Relaxed structures: PdPb2

In PdPb2, every Pb atom was replaced by Si, Ge or Cd. Each began in the structure of PdPb2, and the atoms and the lattice relaxed within its symmetry.

PdPb2 (I4/mcm), relaxed in WC (SIESTA):
{"group": "I4/mcm", "cell": {"a": 6.938, "c": 5.863}, "sites": [["Pb", "8h", 0.1629, 0.3371, 0], ["Pd", "4a", 0, 0, 0.25]]}

PdSi2 (I4/mcm), relaxed in WC (SIESTA):
{"group": "I4/mcm", "cell": {"a": 5.784, "c": 5.354}, "sites": [["Pd", "4a", 0, 0, 0.25], ["Si", "8h", 0.1464, 0.3536, 0]]}

PdGe2 (I4/mcm), relaxed in PBEsol (VASP):
{"group": "I4/mcm", "cell": {"a": 6.023, "c": 5.454}, "sites": [["Ge", "8h", 0.1513, 0.3487, 0], ["Pd", "4a", 0, 0, 0.25]]}

PdGe2 (I4/mcm), relaxed in WC (SIESTA):
{"group": "I4/mcm", "cell": {"a": 6.075, "c": 5.481}, "sites": [["Ge", "8h", 0.1515, 0.3485, 0], ["Pd", "4a", 0, 0, 0.25]]}

PdCd2 (I4/mcm), relaxed in WC (SIESTA):
{"group": "I4/mcm", "cell": {"a": 6.378, "c": 5.595}, "sites": [["Cd", "8h", 0.1663, 0.3337, 0], ["Pd", "4a", 0, 0, 0.25]]}
